Relaxed structures: HfTiO4

Hydrostatic pressure was applied to HfTiO4. The atoms and the lattice relaxed at each pressure.

HfTiO4 (P21/m), unstable to distortion according to a learned potential, relaxed in PBE (VASP):
{"group": "P2_1/m", "cell": {"a": 5.33, "b": 3.415, "c": 7.443, "beta": 103.71}, "sites": [["Hf", "2e", 0.2569, 0.75, 0.331], ["O", "2e", 0.0642, 0.25, 0.3627], ["O", "2e", 0.1114, 0.25, 0.8611], ["O", "2e", 0.4107, 0.75, 0.1055], ["O", "2e", 0.4381, 0.75, 0.6239], ["Ti", "2e", 0.2777, 0.75, 0.8348]]}

HfTiO4 (P21/m), at 1.5 GPa, relaxed in PBE (VASP):
{"group": "P2_1/m", "cell": {"a": 5.307, "b": 3.395, "c": 7.44, "beta": 103.76}, "sites": [["Hf", "2e", 0.2571, 0.75, 0.3311], ["O", "2e", 0.0619, 0.25, 0.3637], ["O", "2e", 0.1097, 0.25, 0.8636], ["O", "2e", 0.4135, 0.75, 0.1064], ["O", "2e", 0.439, 0.75, 0.6238], ["Ti", "2e", 0.2784, 0.75, 0.8352]]}

HfTiO4 (P21/m), at 3 GPa, relaxed in PBE (VASP):
{"group": "P2_1/m", "cell": {"a": 5.287, "b": 3.379, "c": 7.434, "beta": 103.8}, "sites": [["Hf", "2e", 0.2572, 0.75, 0.3311], ["O", "2e", 0.06, 0.25, 0.3646], ["O", "2e", 0.1081, 0.25, 0.8658], ["O", "2e", 0.4157, 0.75, 0.1071], ["O", "2e", 0.4398, 0.75, 0.6238], ["Ti", "2e", 0.2788, 0.75, 0.8355]]}

HfTiO4 (P21/m), at 6 GPa, relaxed in PBE (VASP):
{"group": "P2_1/m", "cell": {"a": 5.251, "b": 3.35, "c": 7.418, "beta": 103.87}, "sites": [["Hf", "2e", 0.2573, 0.75, 0.3312], ["O", "2e", 0.0566, 0.25, 0.3661], ["O", "2e", 0.1055, 0.25, 0.8694], ["O", "2e", 0.4193, 0.75, 0.1082], ["O", "2e", 0.4412, 0.75, 0.6237], ["Ti", "2e", 0.2795, 0.75, 0.8359]]}
